Relaxed structures: LiSn

In LiSn, every Li atom was replaced by Cu, Ag or Au. Each began in the structure of LiSn, and the atoms and the lattice relaxed within its symmetry.

LiSn (P2/m), relaxed in PBEsol (Quantum ESPRESSO):
{"group": "P2/m", "cell": {"a": 5.093, "b": 3.176, "c": 7.665, "beta": 105.2}, "sites": [["Li", "1a", 0, 0, 0], ["Li", "2m", 0.2325, 0, 0.6714], ["Sn", "1e", 0.5, 0.5, 0], ["Sn", "2n", 0.2583, 0.5, 0.3389]]}

LiSn (P2/m), relaxed in PBEsol+D3(BJ) (our DFT code):
{"group": "P2/m", "cell": {"a": 4.968, "b": 3.13, "c": 7.51, "beta": 105.47}, "sites": [["Li", "1a", 0, 0, 0], ["Li", "2m", 0.2382, 0, 0.6709], ["Sn", "1e", 0.5, 0.5, 0], ["Sn", "2n", 0.2499, 0.5, 0.3383]]}

LiSn (P2/m), relaxed in r2SCAN (our DFT code):
{"group": "P2/m", "cell": {"a": 5.175, "b": 3.182, "c": 7.758, "beta": 105.12}, "sites": [["Li", "1a", 0, 0, 0], ["Li", "2m", 0.2249, 0, 0.6723], ["Sn", "1e", 0.5, 0.5, 0], ["Sn", "2n", 0.2667, 0.5, 0.3399]]}

CuSn (P2/m), unstable to distortion according to a learned potential, relaxed in PBEsol (Quantum ESPRESSO):
{"group": "P2/m", "cell": {"a": 5.554, "b": 3.454, "c": 6.342, "beta": 112.18}, "sites": [["Cu", "1a", 0, 0, 0], ["Cu", "2m", 0.1801, 0, 0.6901], ["Sn", "1e", 0.5, 0.5, 0], ["Sn", "2n", 0.2166, 0.5, 0.3591]]}

CuSn (P2/m), unstable to distortion according to a learned potential, relaxed in PBEsol+D3(BJ) (our DFT code):
{"group": "P2/m", "cell": {"a": 5.301, "b": 3.368, "c": 6.388, "beta": 111.05}, "sites": [["Cu", "1a", 0, 0, 0], ["Cu", "2m", 0.1899, 0, 0.6847], ["Sn", "1e", 0.5, 0.5, 0], ["Sn", "2n", 0.2189, 0.5, 0.352]]}

CuSn (P2/m), unstable to distortion according to a learned potential, relaxed in r2SCAN (our DFT code) (doubtful: it relaxed to a cell whose proportions differ from the given one's by over 8%):
{"group": "P2/m", "cell": {"a": 5.976, "b": 3.454, "c": 6.263, "beta": 115.17}, "sites": [["Cu", "1a", 0, 0, 0], ["Cu", "2m", 0.1675, 0, 0.7004], ["Sn", "1e", 0.5, 0.5, 0], ["Sn", "2n", 0.2207, 0.5, 0.375]]}

AgSn (P2/m), unstable to distortion according to a learned potential, relaxed in PBEsol (Quantum ESPRESSO):
{"group": "P2/m", "cell": {"a": 5.152, "b": 3.217, "c": 7.943, "beta": 107.42}, "sites": [["Ag", "1a", 0, 0, 0], ["Ag", "2m", 0.2414, 0, 0.6627], ["Sn", "1e", 0.5, 0.5, 0], ["Sn", "2n", 0.2404, 0.5, 0.331]]}

AgSn (P2/m), unstable to distortion according to a learned potential, relaxed in PBEsol+D3(BJ) (our DFT code):
{"group": "P2/m", "cell": {"a": 5.072, "b": 3.17, "c": 7.834, "beta": 106.41}, "sites": [["Ag", "1a", 0, 0, 0], ["Ag", "2m", 0.2395, 0, 0.6631], ["Sn", "1e", 0.5, 0.5, 0], ["Sn", "2n", 0.2443, 0.5, 0.3312]]}

AuSn (P2/m), relaxed in PBEsol (Quantum ESPRESSO):
{"group": "P2/m", "cell": {"a": 3.491, "b": 3.362, "c": 3.597, "beta": 91.19}, "sites": [["Au", "1a", 0, 0, 0], ["Sn", "1h", 0.5, 0.5, 0.5]]}

AuSn (P2/m), relaxed in r2SCAN (our DFT code):
{"group": "P2/m", "cell": {"a": 3.535, "b": 3.383, "c": 3.654, "beta": 92.09}, "sites": [["Au", "1a", 0, 0, 0], ["Sn", "1h", 0.5, 0.5, 0.5]]}
